Computed properties of Ti2Rh2CoNi3 (Fmmm)

This crystal was built from TiRhCo2 (P4/mmm) by replacing 75% of the Co by Ni in an ordered pattern.

The DFT code relaxed the cell in r2SCAN, with the DFT code's soft PAW datasets, plane waves to 500 eV, Gaussian smearing of 0.1 eV. A copy was also relaxed with PBEsol and the machine-learned potential MACE-MPA-0.

Computing times, on virtual CPUs of a shared AMD EPYC server
Method | k-points | One run
r2SCAN | 10×10×10 | 2.5 min on 2 CPUs
PBEsol | 10×10×10 | 2.8 min on 1 CPU
r2SCAN+rVV10 | 10×10×10 | 87 s on 2 CPUs
MACE-MPA-0 | n/a | under 1 s on 1 CPU
One run is the wall time to compute the 8-atom cell from scratch, at fixed geometry with those k-points, plus any analysis of its bands, orbitals and charges, which differs between methods.

r2SCAN tends to overstate a metal's moments. The density of states is a broadened average over interpolated bands, and can be 20% or more from the value at the Fermi level itself. The spins were started parallel, and another order may lie lower.

data_Ti2Rh2CoNi3
_symmetry_space_group_name_H-M 'Fmmm'
_symmetry_Int_Tables_number 69
_cell_length_a 7.251
_cell_length_b 7.326
_cell_length_c 7.47
_cell_angle_alpha 90
_cell_angle_beta 90
_cell_angle_gamma 90
loop_
_atom_site_label
_atom_site_fract_x
_atom_site_fract_y
_atom_site_fract_z
Ti1 0 0.25 0.25
Ni1 0.25 0.25 0
Ni2 0 0 0.5
Co1 0 0 0
Rh1 0.25 0 0.25

Formation energy (eV/atom): r2SCAN gives −0.513, PBEsol gives −0.517, MACE-MPA-0 gives −0.509
Spin moment per atom (μB): r2SCAN gives 0.29, PBEsol gives 0.19
Volume per atom (Å³): r2SCAN gives 12.40, PBEsol gives 12.12, MACE-MPA-0 gives 12.79
Bulk modulus (GPa): PBEsol gives 222, MACE-MPA-0 gives 202
Density of states within 0.4 eV of E_F (states/eV per atom): r2SCAN gives 0.56, PBEsol gives 0.89
Shear modulus (GPa): PBEsol gives 113, MACE-MPA-0 gives 109

It has no band gap in r2SCAN. The hybrid HISS in a DFT program has no result, as its electronic state failed the program's own checks.

At 0 K, r2SCAN finds no imaginary vibration at the zone centre. Its r2SCAN energy of mixing from TiRhCo2 and TiRhNi2 in the P4/mmm structure is −26 meV/atom.